Tetragonal ZnSbAsO from first principles

The starting structure is that of YZnAsO (P4/nmm), with Y replaced by Sb.

VASP relaxed the cell in r2SCAN, with PBE PAW potentials (O, Zn, As, Sb), a 520 eV cutoff, Gaussian smearing of 0.1 eV. A copy was also relaxed with the machine-learned potential SevenNet-0.

Computing times, on virtual CPUs of a shared AMD EPYC server
Method | k-points | One run
r2SCAN (VASP) | 10×10×5 | 7 min on 2 CPUs
LAK (VASP) | 10×10×5 | 10 min on 2 CPUs
SevenNet-0 | n/a | under 1 s on 1 CPU
One run is the wall time to compute the 8-atom cell from scratch, at fixed geometry with those k-points, plus any analysis of its bands, orbitals and charges, which differs between methods.

A machine-learned potential finds that this structure, once disturbed, distorts and gains at least 29 meV per atom. The density of states is a broadened average over interpolated bands, and can be 20% or more from the value at the Fermi level itself.

The crystal is tetragonal, P4/nmm (No. 129, origin choice 1), with a = 3.895 Å, c = 8.982 Å. Its sites are O 2a (0, 0, 0); Zn 2b (0, 0, 1/2); As 2c (0, 1/2, 0.320); Sb 2c (1/2, 0, 0.131).

At 0 K, SevenNet-0 finds it unstable, with imaginary vibration at the zone centre (down to 155i cm⁻¹).

Formation energy (eV/atom): r2SCAN gives −0.525, SevenNet-0 gives −0.463
Volume per atom (Å³): r2SCAN gives 17.03, SevenNet-0 gives 18.04
Density of states at E_F (states/eV per atom): r2SCAN gives 0.10

It has no band gap in r2SCAN.